Relaxed structures: Li2AgMnCl6

One point defect at a time was put into Li2AgMnCl6: Li vacancy (site 2 of 2); Ag-on-Li antisite (site 2 of 2); Cl vacancy (site 3 of 6). The perfect cell has 30 atoms. Its lattice was held, and the atoms relaxed.

Li2AgMnCl6 (P1), spin-polarized, relaxed in PBEsol:
30
Lattice="0.025 3.9535 -5.7756 0.3577 -7.132 -5.8394 -9.1237 -5.5666 -0.1125" pbc="T T T"
Cl -4.606 -5.098 -10.504
Cl -1.811 -3.553 -10.432
Cl -8.017 -6.896 -10.349
Ag -5.814 -7.091 -9.179
Li -2.884 -5.321 -8.569
Li 0.046 0.23 -8.51
Cl -7.054 -8.927 -7.411
Cl -3.941 -7.198 -7.44
Cl -6.881 -5.194 -7.383
Cl -4.124 -3.376 -7.353
Cl -1.01 -1.647 -7.381
Cl -0.688 -5.178 -7.329
Mn -6.027 -3.511 -6.084
Mn 0.166 -3.495 -6.031
Li -5.859 -7.162 -5.895
Li -2.928 -1.611 -5.836
Cl -8.029 -7.522 -4.71
Cl -7.894 -3.516 -4.723
Cl -1.701 -3.5 -4.669
Cl -5.099 -1.972 -4.651
Cl -5.112 -5.299 -4.514
Cl -2.181 0.252 -4.456
Ag -2.909 -5.493 -3.345
Ag 0.022 0.057 -3.286
Li -6.172 -3.74 -2.788
Cl -7.229 -5.617 -1.659
Cl -3.976 -3.597 -1.549
Cl -1.219 -1.779 -1.518
Mn -3.122 -1.914 -0.25
Li -0.023 -0.014 -0.002

A neutral Li vacancy (site 2 of 2) in Li2AgMnCl6 (P1), 30-atom cell, spin-polarized, relaxed in r2SCAN:
29
Lattice="0.0097 4.0161 -5.8681 0.3558 -7.2094 -5.9077 -9.2332 -5.6288 -0.1213" pbc="T T T"
Cl -4.665 -5.164 -10.674
Cl -1.848 -3.542 -10.643
Cl -8.065 -6.902 -10.482
Ag -5.792 -7.068 -9.212
Li 0.051 0.191 -8.615
Cl -7.123 -9.007 -7.509
Cl -6.954 -5.273 -7.495
Cl -1.052 -1.684 -7.538
Cl -3.876 -7.496 -7.434
Cl -0.676 -5.205 -7.388
Cl -4.251 -3.375 -7.414
Mn -6.13 -3.496 -6.17
Mn 0.176 -3.532 -6.11
Li -3.018 -1.678 -5.964
Li -5.917 -7.299 -5.885
Li 0.334 -7.119 -5.875
Cl -8.175 -7.535 -4.805
Cl -8.014 -3.536 -4.806
Cl -2.214 0.375 -4.794
Cl -1.716 -3.525 -4.739
Cl -5.187 -1.937 -4.683
Cl -5.182 -5.343 -4.593
Ag -2.982 -5.635 -3.379
Ag -0.13 0.115 -3.303
Li -6.265 -3.802 -2.796
Cl -7.352 -5.69 -1.687
Cl -4.023 -3.665 -1.619
Cl -1.266 -1.787 -1.587
Mn -3.177 -1.939 -0.249

A neutral Li vacancy (site 2 of 2) in Li2AgMnCl6 (P1), 30-atom cell, spin-polarized, relaxed in PBEsol:
29
Lattice="0.025 3.9535 -5.7756 0.3577 -7.132 -5.8394 -9.1237 -5.5666 -0.1125" pbc="T T T"
Cl -4.58 -5.132 -10.502
Cl -1.802 -3.546 -10.486
Cl -7.943 -6.848 -10.329
Ag -5.705 -7.015 -9.087
Li 0.062 0.2 -8.518
Cl -7.033 -8.903 -7.394
Cl -6.835 -5.24 -7.377
Cl -1.023 -1.685 -7.432
Cl -3.817 -7.428 -7.321
Cl -0.651 -5.159 -7.3
Cl -4.192 -3.337 -7.31
Mn -6.042 -3.475 -6.076
Mn 0.177 -3.508 -6.025
Li -2.978 -1.659 -5.899
Li -5.859 -7.218 -5.819
Li 0.327 -7.05 -5.838
Cl -8.095 -7.466 -4.714
Cl -7.91 -3.519 -4.734
Cl -1.699 -3.516 -4.681
Cl -2.17 0.36 -4.71
Cl -5.124 -1.934 -4.597
Cl -5.103 -5.283 -4.517
Ag -2.928 -5.583 -3.346
Ag -0.105 0.116 -3.258
Li -6.184 -3.736 -2.779
Cl -7.259 -5.644 -1.672
Cl -3.965 -3.609 -1.569
Cl -1.26 -1.756 -1.563
Mn -3.139 -1.919 -0.228

A neutral Ag-on-Li antisite (site 2 of 2) in Li2AgMnCl6 (P1), 30-atom cell, spin-polarized, relaxed in r2SCAN:
30
Lattice="0.0097 4.0161 -5.8681 0.3558 -7.2094 -5.9077 -9.2332 -5.6288 -0.1213" pbc="T T T"
Cl -4.713 -5.162 -10.705
Cl -1.855 -3.536 -10.671
Cl -8.168 -6.949 -10.491
Ag -5.931 -7.128 -9.317
Li 0.027 0.22 -8.579
Ag -2.936 -5.262 -8.541
Cl -7.118 -9.014 -7.516
Cl -4.043 -7.386 -7.537
Cl -6.992 -5.224 -7.498
Cl -1.033 -1.672 -7.502
Cl -0.616 -5.218 -7.422
Cl -4.249 -3.294 -7.45
Mn -6.156 -3.507 -6.153
Mn 0.198 -3.506 -6.105
Li -5.925 -7.249 -5.945
Li -9.22 -1.641 -5.946
Li -2.97 -1.637 -5.916
Cl -8.094 -7.588 -4.778
Cl -8.035 -3.538 -4.771
Cl -1.723 -3.506 -4.754
Cl -5.185 -1.98 -4.689
Cl -5.193 -5.351 -4.608
Cl -2.187 0.24 -4.617
Ag -2.93 -5.534 -3.437
Ag 0 0.031 -3.327
Li -6.236 -3.795 -2.805
Cl -7.325 -5.653 -1.652
Cl -4.027 -3.689 -1.603
Cl -1.219 -1.816 -1.59
Mn -3.154 -1.975 -0.288

A neutral Ag-on-Li antisite (site 2 of 2) in Li2AgMnCl6 (P1), 30-atom cell, spin-polarized, relaxed in PBEsol:
30
Lattice="0.025 3.9535 -5.7756 0.3577 -7.132 -5.8394 -9.1237 -5.5666 -0.1125" pbc="T T T"
Cl -4.631 -5.134 -10.537
Cl -1.826 -3.513 -10.51
Cl -8.047 -6.896 -10.348
Ag -5.851 -7.076 -9.192
Li 0.047 0.229 -8.493
Ag -2.909 -5.217 -8.383
Cl -3.98 -7.338 -7.453
Cl -7.032 -8.917 -7.407
Cl -6.877 -5.192 -7.378
Cl -1 -1.667 -7.398
Cl -0.6 -5.165 -7.339
Cl -4.187 -3.267 -7.343
Mn -6.064 -3.492 -6.058
Mn 0.195 -3.477 -6.028
Li -5.861 -7.171 -5.885
Li -2.931 -1.608 -5.844
Li 0.005 3.917 -5.767
Cl -8.001 -7.526 -4.693
Cl -7.921 -3.525 -4.697
Cl -1.7 -3.479 -4.694
Cl -5.118 -1.976 -4.61
Cl -5.101 -5.297 -4.538
Cl -2.134 0.243 -4.524
Ag -2.876 -5.466 -3.386
Ag 0.024 0.018 -3.28
Li -6.154 -3.737 -2.785
Cl -7.231 -5.607 -1.638
Cl -3.964 -3.649 -1.559
Cl -1.21 -1.787 -1.554
Mn -3.115 -1.954 -0.259

A neutral Cl vacancy (site 3 of 6) in Li2AgMnCl6 (P1), 30-atom cell, spin-polarized, relaxed in r2SCAN:
29
Lattice="0.0097 4.0161 -5.8681 0.3558 -7.2094 -5.9077 -9.2332 -5.6288 -0.1213" pbc="T T T"
Cl -1.836 -3.495 -10.691
Cl -8.291 -7.031 -10.57
Ag -5.866 -6.976 -9.756
Li -2.705 -4.815 -8.823
Li -9.02 -5.541 -8.696
Cl -6.805 -5.515 -7.663
Cl -7.159 -9.035 -7.484
Cl -0.758 -5.209 -7.498
Cl -4.05 -3.326 -7.531
Cl -1.024 -1.592 -7.374
Mn -6.098 -3.569 -6.216
Mn 0.112 -3.54 -6.109
Li -6.253 -7.173 -5.957
Mn -3.017 1.883 -6.007
Li -9.144 -1.819 -5.885
Li -3.053 -1.705 -5.816
Cl -4.707 -8.898 -4.952
Cl -8.198 -7.652 -4.671
Cl -5.14 -5.329 -4.729
Cl -8.072 -3.673 -4.741
Cl -1.799 -3.564 -4.738
Cl -5.128 -1.951 -4.471
Cl -2.409 0.269 -4.297
Ag -2.973 -5.464 -3.328
Ag -0.025 0.034 -3.235
Li -6.311 -3.668 -2.883
Cl -7.243 -5.76 -1.619
Cl -1.2 -1.881 -1.557
Cl -4.067 -3.687 -1.498

A neutral Cl vacancy (site 3 of 6) in Li2AgMnCl6 (P1), 30-atom cell, spin-polarized, relaxed in PBEsol:
29
Lattice="0.025 3.9535 -5.7756 0.3577 -7.132 -5.8394 -9.1237 -5.5666 -0.1125" pbc="T T T"
Cl -1.814 -3.468 -10.554
Cl -8.172 -6.976 -10.424
Ag -5.807 -6.923 -9.565
Li -2.698 -4.794 -8.712
Li 0.191 0.107 -8.486
Cl -6.698 -5.461 -7.555
Cl -7.054 -8.936 -7.373
Cl -0.722 -5.174 -7.409
Cl -4.014 -3.289 -7.401
Cl -0.995 -1.619 -7.283
Mn -6.013 -3.536 -6.109
Mn 0.121 -3.515 -6.029
Li -6.164 -7.117 -5.871
Li -9.054 -1.795 -5.855
Mn -2.96 1.832 -5.894
Li -3.001 -1.68 -5.742
Cl -4.633 -8.846 -4.852
Cl -5.066 -5.255 -4.656
Cl -7.951 -3.636 -4.687
Cl -1.771 -3.544 -4.668
Cl -8.106 -7.572 -4.592
Cl -5.066 -1.914 -4.389
Cl -2.332 0.242 -4.229
Ag -2.924 -5.419 -3.281
Ag 0.011 0.042 -3.197
Li -6.212 -3.62 -2.841
Cl -7.137 -5.717 -1.604
Cl -4 -3.648 -1.47
Cl -1.192 -1.864 -1.527
